Monoclinic Ni4ZnAl from first principles

The starting structure is a calculated one from the Alexandria database (agm005815675).

How was it computed?
r2SCAN: meta-GGA DFT (our DFT code), gave the structure
HSE06: hybrid DFT (our DFT code), at the r2SCAN geometry
PBEsol: plane-wave DFT (our DFT code), relaxed for itself
PET-OMat-S: machine-learned potential, relaxed for itself

Computing times, on virtual CPUs of a shared Intel Xeon server
Method | k-points | One run
r2SCAN (our DFT code) | 15×15×6 | 2 min on 2 CPUs
r2SCAN (VASP) | 15×15×6 | not given
PBEsol (our DFT code) | 15×15×6 | 3 min on 1 CPU
r2SCAN (our DFT code, second run) | 15×15×6 | 1.9 min on 1 CPU
HSE06 (our DFT code) | 14×14×6 | 77 s on 12 CPUs
HISS (our DFT code) | 14×14×6 | 73 s on 12 CPUs
PET-OMat-S | n/a | under 1 s on 1 CPU
PBEsol+DMFT (w2dynamics) | 14×14×14 | not given
One run is the wall time to compute the 6-atom cell from scratch, at fixed geometry with those k-points, plus any analysis of its bands, orbitals and charges, which differs between methods. DMFT's k-points and times are for primitive cells, which can have fewer atoms, and one run covers its bands and all the iterations of its loop.

The properties listed below are for a state with no moment on Ni. HSE06 tends to make a metal's bands too wide and its moments too large, so a GGA is often nearer to measurement. The density of states is a broadened average over interpolated bands, and can be 20% or more from the value at the Fermi level itself.

Where are the atoms?
The crystal is monoclinic (C2/m). Its primitive cell in fractional coordinates:
a, b, c = 4.394, 4.394, 6.756 Å; α, β, γ = 112.61°, 112.61°, 34.38°
Al 0 0 0.5
Ni 0.3327 0.3327 0.169
Ni 0.6673 0.6673 0.831
Ni 0.3348 0.3348 0.665
Ni 0.6652 0.6652 0.335
Zn 0 0 0

What is known of its stability?
At 0 K, PBEsol finds no imaginary vibration at the zone centre.

What does the calculation predict?
Property | r2SCAN | HSE06 | PBEsol | PET-OMat-S
Formation energy (eV/atom) | −0.262 | n/a | −0.295 | −0.288
Volume per atom (Å³) | 11.24 | n/a | 11.17 | 11.59
Bulk modulus (GPa) | n/a | n/a | 189 | 167
Density of states at E_F (states/eV per atom) | 0.75 | 0.40 | 0.80 | n/a
Shear modulus (GPa) | n/a | n/a | 68 | 61
Debye temperature from elasticity (K) | n/a | n/a | 432 | 412
Highest phonon at Γ (cm⁻¹) | n/a | n/a | 342 | 330

It has no band gap in r2SCAN, and the states at the Fermi level are mainly Ni d. It has none in HSE06 or HISS either. Dynamical mean-field theory (PBEsol+DMFT in w2dynamics; U = 8.5 eV and J = 0.93 eV on Ni d) describes the paramagnet at 600 K. Such results depend on U and J. The paramagnet is a Fermi liquid. It has a mass enhancement of 1.5 and no large unscreened d moment.